Trigonal CaZnTe2 from first principles

CaZnTe2 was built from PbZnS2 (R-3m; itself made from PbTe by substitution) by replacing S by Te, then replacing Pb by Ca.

How was it computed?
The geometry is from PBEsol (Quantum ESPRESSO, 45 Ry cutoff) under symmetry constraints. Single-point runs followed with SCAN (VASP). Values from the machine-learned potential PET-OMat-S and PBE (VASP) follow a separate relaxation.

Computing times, on virtual CPUs of a shared server
Method | k-points | One run
PBEsol (Quantum ESPRESSO) | 11×11×11 | 3.1 min on 2 CPUs
PBE (VASP) | 11×11×11 | not given
SCAN (VASP) | 11×11×11 | not given
PET-OMat-S | n/a | under 1 s on 1 CPU
One run is the wall time to compute the 4-atom cell from scratch, at fixed geometry with those k-points, plus any analysis of its bands, orbitals and charges, which differs between methods.

A machine-learned potential finds that this structure, once disturbed, distorts and gains at least 119 meV per atom. Spin-orbit coupling is left out of the properties listed below, though the crystal holds Te. In PBE, the valence edge lies off the points of symmetry and was only roughly located, which at times puts the hole mass 10% or more off.

Where are the atoms?
The crystal is trigonal (R-3m). Its primitive cell in extended XYZ format, in Å:
4
Lattice="-4.2078 0 0 2.1039 -3.6441 0 2.1039 1.2147 7.0168" pbc="T T T"
Te 0 0 5.044
Te 0 -2.429 1.973
Zn 2.104 -1.215 3.508
Ca 0 0 0

Ca has 6 Te at 3.13 Å; Zn has 6 Te at 2.87 Å.

What does the calculation predict?
Property | Method and value
Band gap (eV) | PBEsol gives 0.29, SCAN gives 0.65, PBE gives 0.36
Formation energy (eV/atom) | PBEsol gives −0.810, PET-OMat-S gives −0.829, PBE gives −0.820
Volume per atom (Å³) | PBEsol gives 26.90, PET-OMat-S gives 28.48, PBE gives 28.44
Harmonic-mean electron mass (m_e) | PBE gives 0.240
Harmonic-mean hole mass (m_e) | PBE gives 0.37
Highest TO phonon at Γ (cm⁻¹) | PET-OMat-S gives 184

What is known of its stability?
At 0 K, PBEsol in the program VASP finds no imaginary vibration at the zone centre, though PET-OMat-S finds it unstable against strain.